In2Al2AsPSb2 (Pm)

This crystal was built from InAlAsSb (Pm; itself made from InAs by substitution) by replacing 50% of the As by P in an ordered pattern.

We optimised the atoms and lattice with plane-wave PBE in VASP, keeping the symmetry. For comparison we relaxed it with the machine-learned potential PET-MAD-S 1.6 and r2SCAN (VASP).

Computing times, on virtual CPUs of a shared server
Method | k-points | Work | Runs | Total CPU time
PBE (VASP) | 3×6×4 | 3 cells of 8 atoms, relaxed, some with phonons and elastic constants | 161 | 3.5 h
r2SCAN (VASP) | 3×6×4 | 3 cells of 8 atoms, relaxed, with phonons | 130 | 5.5 h
PET-MAD-S 1.6 | n/a | 3 cells of 8 atoms, relaxed, some with phonons and elastic constants | 292 | 4.6 min
This crystal was computed as one of a series. A total includes any relaxation, mostly from another method's geometry, and further runs for band edges, spin states, other properties or references, whose cells and meshes can differ.

The formation energy's elemental references include orthorhombic P. The hardness isn't simulated, but is estimated as 0.151 times the shear modulus, by Teter's empirical rule. In tests on known covalent crystals, that was typically within 20% of the measured hardness, and at times 50% off. It leaves out the hardening of real samples by alloying, dopants and other defects.

The crystal is monoclinic (Pm). Its primitive cell in fractional coordinates:
a, b, c = 7.543, 4.326, 7.508 Å; α, β, γ = 90°, 109.5°, 90°
Al 0.3888 0 0.1111
Al 0.3704 0.5 0.6437
P 0.4847 0.5 0.9951
As 0.0179 0.5 0.5052
In 0.8803 0 0.615
In 0.8567 0.5 0.1297
Sb 0.0157 0 0.005
Sb 0.4856 0 0.4951

Property | PBE | PET-MAD-S 1.6 | r2SCAN
Band gap (eV) | 0.00 | n/a | 0.40
Formation energy (eV/atom) | −0.195 | −0.310 | n/a
Volume per atom (Å³) | 28.87 | 28.00 | 28.04
Bulk modulus (GPa) | 50 | 55 | n/a
Vickers hardness estimate (GPa) | 4.0 | 4.1 | n/a
Shear modulus (GPa) | 27 | 27 | n/a

It has no band gap in PBE.

At 0 K, PBE finds no imaginary vibration at the zone centre. Its PBE energy of mixing from InAlAsSb and InAlPSb in the Pm structure is +8 meV/atom.